Relaxed structures: Mg3Pd4In2

In Mg3Pd4In2, one In atom in 8 was replaced by Ga or Sn. All runs used one cell of 36 atoms, in which the atoms and the lattice relaxed.

Mg3Pd4In2 (P-3m1), relaxed in HSE12s:
{"group": "P-3m1", "cell": {"a": 4.53, "c": 8.665}, "sites": [["In", "2d", "1/3", "2/3", 0.7851], ["Mg", "1a", 0, 0, 0], ["Mg", "2d", "1/3", "2/3", 0.4197], ["Pd", "2c", 0, 0, 0.3315], ["Pd", "2d", "1/3", "2/3", 0.1058]]}

Ga substituting for In in Mg3Pd4In2 (P-3m1), 1 in 8, relaxed in r2SCAN:
{"group": "P3m1", "cell": {"a": 9.017, "c": 8.591}, "sites": [["Ga", "1b", "1/3", "2/3", 0.2127], ["In", "1a", 0, 0, 0.7815], ["In", "3d", 0.0031, 0.5015, 0.7858], ["In", "3d", 0.3348, 0.1674, 0.2167], ["Mg", "1a", 0, 0, 0.4202], ["Mg", "1b", "1/3", "2/3", 0.5768], ["Mg", "1c", "2/3", "1/3", 0.0083], ["Mg", "3d", 0.004, 0.502, 0.4236], ["Mg", "3d", 0.1658, 0.3316, 0.9974], ["Mg", "3d", 0.3372, 0.1686, 0.5777], ["Pd", "1a", 0, 0, 0.1047], ["Pd", "1b", "1/3", "2/3", 0.9049], ["Pd", "1c", "2/3", "1/3", 0.3418], ["Pd", "1c", "2/3", "1/3", 0.6781], ["Pd", "3d", 0.0124, 0.5062, 0.1105], ["Pd", "3d", 0.1665, 0.3329, 0.6608], ["Pd", "3d", 0.1725, 0.3449, 0.3232], ["Pd", "3d", 0.3353, 0.1676, 0.8947]]}

Ga substituting for In in Mg3Pd4In2 (P-3m1), 1 in 8, relaxed in PBEsol:
{"group": "P3m1", "cell": {"a": 8.973, "c": 8.545}, "sites": [["Ga", "1c", "2/3", "1/3", 0.2127], ["In", "1b", "1/3", "2/3", 0.7816], ["In", "3d", 0.1657, 0.3315, 0.2164], ["In", "3d", 0.3369, 0.1684, 0.7861], ["Mg", "1a", 0, 0, 0.0094], ["Mg", "1b", "1/3", "2/3", 0.421], ["Mg", "1c", "2/3", "1/3", 0.5774], ["Mg", "3d", 0.0023, 0.5012, 0.9966], ["Mg", "3d", 0.1644, 0.3288, 0.577], ["Mg", "3d", 0.3379, 0.169, 0.4246], ["Pd", "1a", 0, 0, 0.3437], ["Pd", "1a", 0, 0, 0.6799], ["Pd", "1b", "1/3", "2/3", 0.105], ["Pd", "1c", "2/3", "1/3", 0.9056], ["Pd", "3d", 0.0007, 0.5004, 0.6598], ["Pd", "3d", 0.1655, 0.331, 0.8941], ["Pd", "3d", 0.3462, 0.1731, 0.1109], ["Pd", "3d", 0.5056, 0.0112, 0.3225]]}

Ga substituting for In in Mg3Pd4In2 (P-3m1), 1 in 8, relaxed in HSE06:
{"group": "P3m1", "cell": {"a": 9.026, "c": 8.643}, "sites": [["Ga", "1c", "2/3", "1/3", 0.2103], ["In", "1a", 0, 0, 0.7827], ["In", "3d", 0.1673, 0.3346, 0.2159], ["In", "3d", 0.5015, 0.0029, 0.7867], ["Mg", "1a", 0, 0, 0.4189], ["Mg", "1b", "1/3", "2/3", 0.0074], ["Mg", "1c", "2/3", "1/3", 0.5787], ["Mg", "3d", 0.1686, 0.3372, 0.5795], ["Mg", "3d", 0.3317, 0.1658, 0.9979], ["Mg", "3d", 0.502, 0.004, 0.4221], ["Pd", "1a", 0, 0, 0.1049], ["Pd", "1b", "1/3", "2/3", 0.3405], ["Pd", "1b", "1/3", "2/3", 0.6779], ["Pd", "1c", "2/3", "1/3", 0.9041], ["Pd", "3d", 0.1676, 0.3352, 0.8948], ["Pd", "3d", 0.3329, 0.1664, 0.6615], ["Pd", "3d", 0.3449, 0.1725, 0.3227], ["Pd", "3d", 0.5059, 0.0118, 0.1105]]}

Ga substituting for In in Mg3Pd4In2 (P-3m1), 1 in 8, relaxed in HSE12s:
{"group": "P3m1", "cell": {"a": 9.022, "c": 8.641}, "sites": [["Ga", "1b", "1/3", "2/3", 0.2103], ["In", "1a", 0, 0, 0.7829], ["In", "3d", 0.0028, 0.5014, 0.7867], ["In", "3d", 0.3346, 0.1673, 0.2158], ["Mg", "1a", 0, 0, 0.4182], ["Mg", "1b", "1/3", "2/3", 0.5798], ["Mg", "1c", "2/3", "1/3", 0.007], ["Mg", "3d", 0.0041, 0.502, 0.4209], ["Mg", "3d", 0.166, 0.3319, 0.9982], ["Mg", "3d", 0.3371, 0.1686, 0.5803], ["Pd", "1a", 0, 0, 0.1049], ["Pd", "1b", "1/3", "2/3", 0.9041], ["Pd", "1c", "2/3", "1/3", 0.3398], ["Pd", "1c", "2/3", "1/3", 0.6777], ["Pd", "3d", 0.0116, 0.5058, 0.1102], ["Pd", "3d", 0.1665, 0.3329, 0.6621], ["Pd", "3d", 0.1724, 0.3447, 0.3227], ["Pd", "3d", 0.3351, 0.1675, 0.8949]]}

Sn substituting for In in Mg3Pd4In2 (P-3m1), 1 in 8, relaxed in r2SCAN:
{"group": "P3m1", "cell": {"a": 9.058, "c": 8.613}, "sites": [["In", "1a", 0, 0, 0.783], ["In", "3d", 0.0002, 0.5001, 0.7841], ["In", "3d", 0.3332, 0.1666, 0.2162], ["Mg", "1a", 0, 0, 0.421], ["Mg", "1b", "1/3", "2/3", 0.5793], ["Mg", "1c", "2/3", "1/3", 0.0003], ["Mg", "3d", 0.1661, 0.3321, 0.9986], ["Mg", "3d", 0.3331, 0.1665, 0.5779], ["Mg", "3d", 0.5004, 0.0008, 0.4236], ["Pd", "1a", 0, 0, 0.1051], ["Pd", "1b", "1/3", "2/3", 0.8972], ["Pd", "1c", "2/3", "1/3", 0.3314], ["Pd", "1c", "2/3", "1/3", 0.6679], ["Pd", "3d", 0.0016, 0.5008, 0.1071], ["Pd", "3d", 0.1667, 0.3333, 0.6666], ["Pd", "3d", 0.1675, 0.3351, 0.3316], ["Pd", "3d", 0.3334, 0.1667, 0.8938], ["Sn", "1b", "1/3", "2/3", 0.2163]]}

Sn substituting for In in Mg3Pd4In2 (P-3m1), 1 in 8, relaxed in PBEsol:
{"group": "P3m1", "cell": {"a": 9.013, "c": 8.569}, "sites": [["In", "1b", "1/3", "2/3", 0.7832], ["In", "3d", 0.1667, 0.3335, 0.2158], ["In", "3d", 0.3336, 0.1668, 0.7846], ["Mg", "1a", 0, 0, 0.0003], ["Mg", "1b", "1/3", "2/3", 0.4215], ["Mg", "1c", "2/3", "1/3", 0.5788], ["Mg", "3d", 0.0014, 0.5007, 0.9984], ["Mg", "3d", 0.1668, 0.3337, 0.5773], ["Mg", "3d", 0.3323, 0.1661, 0.4246], ["Pd", "1a", 0, 0, 0.3316], ["Pd", "1a", 0, 0, 0.6677], ["Pd", "1b", "1/3", "2/3", 0.1053], ["Pd", "1c", "2/3", "1/3", 0.897], ["Pd", "3d", 0.1666, 0.3332, 0.8934], ["Pd", "3d", 0.3351, 0.1675, 0.1076], ["Pd", "3d", 0.5, 0, 0.6663], ["Pd", "3d", 0.501, 0.0019, 0.3317], ["Sn", "1c", "2/3", "1/3", 0.2157]]}

Sn substituting for In in Mg3Pd4In2 (P-3m1), 1 in 8, relaxed in HSE06:
{"group": "P3m1", "cell": {"a": 9.07, "c": 8.654}, "sites": [["In", "1a", 0, 0, 0.7838], ["In", "3d", 0.0004, 0.5002, 0.7848], ["In", "3d", 0.3332, 0.1666, 0.2155], ["Mg", "1a", 0, 0, 0.4193], ["Mg", "1b", "1/3", "2/3", 0.5806], ["Mg", "1c", "2/3", "1/3", 0.0007], ["Mg", "3d", 0.1661, 0.3322, 0.9986], ["Mg", "3d", 0.3332, 0.1666, 0.5793], ["Mg", "3d", 0.5004, 0.0007, 0.4221], ["Pd", "1a", 0, 0, 0.1048], ["Pd", "1b", "1/3", "2/3", 0.8976], ["Pd", "1c", "2/3", "1/3", 0.3309], ["Pd", "1c", "2/3", "1/3", 0.6688], ["Pd", "3d", 0.0021, 0.5011, 0.1073], ["Pd", "3d", 0.1666, 0.3332, 0.667], ["Pd", "3d", 0.1679, 0.3358, 0.3309], ["Pd", "3d", 0.3335, 0.1667, 0.8938], ["Sn", "1b", "1/3", "2/3", 0.2154]]}

Sn substituting for In in Mg3Pd4In2 (P-3m1), 1 in 8, relaxed in HSE12s:
{"group": "P3m1", "cell": {"a": 9.065, "c": 8.65}, "sites": [["In", "1a", 0, 0, 0.7839], ["In", "3d", 0.0003, 0.5002, 0.7847], ["In", "3d", 0.3332, 0.1666, 0.2155], ["Mg", "1a", 0, 0, 0.4185], ["Mg", "1b", "1/3", "2/3", 0.5814], ["Mg", "1c", "2/3", "1/3", 0.0006], ["Mg", "3d", 0.1661, 0.3323, 0.9987], ["Mg", "3d", 0.3331, 0.1666, 0.5802], ["Mg", "3d", 0.5003, 0.0006, 0.4211], ["Pd", "1a", 0, 0, 0.1048], ["Pd", "1b", "1/3", "2/3", 0.8977], ["Pd", "1c", "2/3", "1/3", 0.3306], ["Pd", "1c", "2/3", "1/3", 0.6687], ["Pd", "3d", 0.0023, 0.5011, 0.1071], ["Pd", "3d", 0.1666, 0.3332, 0.6674], ["Pd", "3d", 0.1679, 0.3358, 0.3306], ["Pd", "3d", 0.3335, 0.1668, 0.8941], ["Sn", "1b", "1/3", "2/3", 0.2156]]}
